Relaxed structures: AlAs

In AlAs, every As atom was replaced by P or Sb. Each began in the structure of AlAs, and the atoms and the lattice relaxed within its symmetry.

AlP (F-43m), held on the lattice of AlAs, relaxed in r2SCAN:
{"group": "F-43m", "cell": {"a": 5.678}, "sites": [["Al", "4a", 0, 0, 0], ["P", "4d", 0.25, 0.25, 0.75]]}
